Relaxed structures: TaMoN2

Films of TaMoN2 with (10-10) faces were cut to different thicknesses. Each has the bulk's composition, and bare surfaces. The in-plane lattice was held at the bulk's, and all atoms relaxed.

TaMoN2 (P-3m1), relaxed in LDA (Quantum ESPRESSO):
{"group": "P-3m1", "cell": {"a": 2.849, "c": 5.694}, "sites": [["Mo", "1a", 0, 0, 0], ["N", "2d", "1/3", "2/3", 0.7524], ["Ta", "1b", 0, 0, 0.5]]}

The (10-10) surface of TaMoN2 (P-3m1), 4.9 Å film, relaxed in LDA (Quantum ESPRESSO):
8
Lattice="2.8507 0 0 0 5.6931 0 0 0 17.1154" pbc="T T F"
N 0 1.56 6.698
Ta 1.425 0.184 7.331
Mo 1.425 2.884 7.45
N 0 4.37 7.993
N 1.425 1.427 9.123
Mo 0 2.913 9.666
Ta 0 5.613 9.784
N 1.425 4.237 10.417

The (10-10) surface of TaMoN2 (P-3m1), 7.4 Å film, relaxed in LDA (Quantum ESPRESSO):
12
Lattice="2.8507 0 0 0 5.6931 0 0 0 19.5846" pbc="T T F"
N 0 1.587 6.704
Ta 1.425 0.197 7.289
Mo 1.425 2.915 7.442
N 0 4.388 8.042
N 1.425 1.465 8.987
Ta 0 0.052 9.792
Mo 0 2.898 9.792
N 1.425 4.332 10.598
N 0 1.409 11.543
Mo 1.425 2.882 12.143
Ta 1.425 5.6 12.295
N 0 4.21 12.881

The (10-10) surface of TaMoN2 (P-3m1), 9.9 Å film, relaxed in LDA (Quantum ESPRESSO):
16
Lattice="2.8507 0 0 0 5.6931 0 0 0 22.0539" pbc="T T F"
N 0 1.598 6.704
Ta 1.425 0.213 7.302
Mo 1.425 2.913 7.48
N 0 4.383 8.002
N 1.425 1.466 8.991
Mo 0 2.92 9.742
Ta 0 0.046 9.776
N 1.425 4.291 10.624
N 0 1.506 11.43
Ta 1.425 0.057 12.278
Mo 1.425 2.877 12.312
N 0 4.331 13.063
N 1.425 1.414 14.052
Mo 0 2.884 14.574
Ta 0 5.584 14.752
N 1.425 4.199 15.35
